Trigonal Ti3Cr3CN5 from first principles

The starting structure is that of TiN (Fm-3m), with 1/2 of the Ti replaced by Cr and 1/6 of the N replaced by C in one ordered arrangement.

How was it computed?
VASP relaxed the cell in r2SCAN, with PBE PAW potentials (C, N, Ti_sv, Cr), a 520 eV cutoff, Gaussian smearing of 0.1 eV. That geometry also served for the hybrid HSE06 (VASP).

Computing times, on virtual CPUs of a shared Intel Xeon server
Method | k-points | One run
r2SCAN (VASP) | 12×12×2 | not given
r2SCAN (GPAW) | 12×12×2 | 13 min on 8 CPUs
TASK (VASP) | 12×12×2 | not given
r2SCAN+rVV10 (VASP) | 12×12×2 | not given
HSE06 (VASP) | 12×12×2 | not given
One run is the wall time to compute the 12-atom cell from scratch, at fixed geometry with those k-points, plus any analysis of its bands, orbitals and charges, which differs between methods. HSE06 (VASP) takes its exact exchange from every second k-point along each axis.

r2SCAN tends to overstate a metal's moments. The formation energy's elemental references include diamond-cubic C. HSE06 tends to make a metal's bands too wide and its moments too large, so a GGA is often nearer to measurement. The density of states is a broadened average over interpolated bands, and can be 20% or more from the value at the Fermi level itself. The spins were started parallel, and another order may lie lower.

Where are the atoms?
data_Ti3Cr3CN5
_symmetry_space_group_name_H-M 'P3m1'
_symmetry_Int_Tables_number 156
_cell_length_a 2.993
_cell_length_b 2.993
_cell_length_c 14.556
_cell_angle_alpha 90
_cell_angle_beta 90
_cell_angle_gamma 120
loop_
_atom_site_label
_atom_site_fract_x
_atom_site_fract_y
_atom_site_fract_z
C1 0.3333 0.6667 0.4218
N1 0.6667 0.3333 0.0814
N2 0 0 0.2495
N3 0.6667 0.3333 0.5884
N4 0 0 0.7531
N5 0.3333 0.6667 0.9157
Ti1 0 0 0.9973
Ti2 0.3333 0.6667 0.1649
Ti3 0.6667 0.3333 0.3375
Cr1 0 0 0.4969
Cr2 0.3333 0.6667 0.6631
Cr3 0.6667 0.3333 0.8305

What does the calculation predict?
Method | Formation energy (eV/atom) | Spin moment per atom (μB) | Volume per atom (Å³) | Density of states within 0.4 eV of E_F (states/eV per atom)
r2SCAN | −1.225 | 0.70 | 9.41 | 0.36
HSE06 | n/a | 0.72 | n/a | 0.15

It has no band gap in r2SCAN, and the states at the Fermi level are mainly Cr d and Ti d. It has none in HSE06 either. AM05 in the program Quantum ESPRESSO disagrees on the density of states within 0.4 eV of E_F, giving 0.64 states/eV per atom. PBEsol in the program VASP disagrees on the density of states within 0.4 eV of E_F, giving 0.63 states/eV per atom.

What is known of its stability?
At 0 K, the machine-learned potential MACE-MPA-0 finds it unstable, with imaginary vibration at the zone centre (down to 38i cm⁻¹).